Relaxed structures: YRu2P2

Shear strain was applied to YRu2P2 between [100] and [001]. The strain is the decrease of the right angle between them, in hundredths of a radian. Only the atoms relaxed in the strained cells.

YRu2P2 (I4/mmm), relaxed in HSEsol:
{"group": "I4/mmm", "cell": {"a": 3.991, "c": 9.434}, "sites": [["P", "4e", 0, 0, 0.3738], ["Ru", "4d", 0, 0.5, 0.25], ["Y", "2a", 0, 0, 0]]}

YRu2P2 (I4/mmm), +1.12% shear strain between [100] and [001], relaxed in r2SCAN:
{"group": "C2/m", "cell": {"a": 10.341, "b": 4.032, "c": 4.032, "beta": 112.31}, "sites": [["P", "4i", 0.1261, 0.5, 0.6282], ["Ru", "4i", 0.2499, 0, 0.7499], ["Y", "2a", 0, 0, 0]]}

YRu2P2 (I4/mmm), +1.12% shear strain between [100] and [001], relaxed in PBEsol:
{"group": "C2/m", "cell": {"a": 10.264, "b": 4.007, "c": 4.007, "beta": 112.34}, "sites": [["P", "4i", 0.1248, 0.5, 0.6269], ["Ru", "4i", 0.25, 0, 0.75], ["Y", "2a", 0, 0, 0]]}

YRu2P2 (I4/mmm), +2.25% shear strain between [100] and [001], relaxed in r2SCAN:
{"group": "C2/m", "cell": {"a": 10.3, "b": 4.032, "c": 4.032, "beta": 111.75}, "sites": [["P", "4i", 0.1261, 0.5, 0.6304], ["Ru", "4i", 0.2496, 0, 0.7497], ["Y", "2a", 0, 0, 0]]}

YRu2P2 (I4/mmm), +2.25% shear strain between [100] and [001], relaxed in PBEsol:
{"group": "C2/m", "cell": {"a": 10.223, "b": 4.007, "c": 4.008, "beta": 111.79}, "sites": [["P", "4i", 0.1248, 0.5, 0.6292], ["Ru", "4i", 0.2498, 0, 0.7498], ["Y", "2a", 0, 0, 0]]}

YRu2P2 (I4/mmm), +3.38% shear strain between [100] and [001], relaxed in r2SCAN:
{"group": "C2/m", "cell": {"a": 10.258, "b": 4.032, "c": 4.033, "beta": 111.2}, "sites": [["P", "4i", 0.1261, 0.5, 0.6326], ["Ru", "4i", 0.2492, 0, 0.7493], ["Y", "2a", 0, 0, 0]]}

YRu2P2 (I4/mmm), +3.38% shear strain between [100] and [001], relaxed in PBEsol:
{"group": "C2/m", "cell": {"a": 10.181, "b": 4.007, "c": 4.008, "beta": 111.23}, "sites": [["P", "4i", 0.1248, 0.5, 0.6314], ["Ru", "4i", 0.2495, 0, 0.7495], ["Y", "2a", 0, 0, 0]]}

YRu2P2 (I4/mmm), +3.38% shear strain between [100] and [001], relaxed in HSEsol:
{"group": "C2/m", "cell": {"a": 10.12, "b": 3.991, "c": 3.992, "beta": 111.28}, "sites": [["P", "4i", 0.1261, 0.5, 0.632], ["Ru", "4i", 0.2494, 0, 0.7495], ["Y", "2a", 0, 0, 0]]}

YRu2P2 (I4/mmm), +3.38% shear strain between [100] and [001], relaxed in HSE06:
{"group": "C2/m", "cell": {"a": 10.189, "b": 4.016, "c": 4.017, "beta": 111.27}, "sites": [["P", "4i", 0.1265, 0.5, 0.6324], ["Ru", "4i", 0.2494, 0, 0.7496], ["Y", "2a", 0, 0, 0]]}
